Relaxed structures: MnFe5Co2Ni2

The amount of Ir in MnFe5Co2Ni2 was varied, by putting it in place of one Co atom (next to 4 Co and 8 Fe) in cells of 50 and 20 atoms. In each cell the atoms and the lattice relaxed.

Ir substituting for Co (next to 4 Co and 8 Fe) in MnFe5Co2Ni2 (P4mm), 10% Ir, spin-polarized, relaxed in PBEsol (doubtful):
{"group": "P4", "cell": {"a": 5.481, "c": 17.566}, "sites": [["Co", "1b", 0.5, 0.5, 0.8042], ["Co", "4d", 0.0919, 0.2968, 0.3999], ["Co", "4d", 0.0999, 0.2999, 0.8043], ["Fe", "1a", 0, 0, 0.0954], ["Fe", "1a", 0, 0, 0.2976], ["Fe", "1a", 0, 0, 0.5021], ["Fe", "1a", 0, 0, 0.7046], ["Fe", "1b", 0.5, 0.5, 0.9972], ["Fe", "4d", 0.1001, 0.3002, 0.9972], ["Fe", "4d", 0.1963, 0.6023, 0.5024], ["Fe", "4d", 0.1963, 0.6023, 0.2975], ["Fe", "4d", 0.2, 0.5998, 0.0956], ["Fe", "4d", 0.2001, 0.5998, 0.7045], ["Ir", "1b", 0.5, 0.5, 0.4], ["Mn", "1a", 0, 0, 0.8993], ["Mn", "4d", 0.2001, 0.6003, 0.8993], ["Ni", "1b", 0.5, 0.5, 0.1963], ["Ni", "1b", 0.5, 0.5, 0.6032], ["Ni", "4d", 0.0999, 0.3, 0.1958], ["Ni", "4d", 0.0999, 0.3, 0.6036]]}

Ir substituting for Co (next to 4 Co and 8 Fe) in MnFe5Co2Ni2 (P4mm), 25% Ir, spin-polarized, relaxed in PBEsol (doubtful):
20
Lattice="-2.4646 2.4646 0 -2.4646 -2.4646 0 2.4646 0 17.5554" pbc="T T T"
Fe -2.465 0 1.657
Fe 0 0 1.657
Ni -1.232 -1.232 3.416
Ni -1.232 1.232 3.415
Fe -2.465 0 5.184
Fe 0 0 5.184
Ir -1.232 -1.232 7.019
Co -1.232 1.232 7.017
Fe -2.465 0 8.855
Fe 0 0 8.855
Ni -1.232 -1.232 10.615
Ni -1.232 1.232 10.617
Fe -2.465 0 12.386
Fe 0 0 12.386
Co -1.232 -1.232 14.138
Co -1.232 1.232 14.136
Mn -2.465 0 15.794
Mn 0 0 15.794
Fe -1.232 -1.232 17.518
Fe -1.232 1.232 17.469
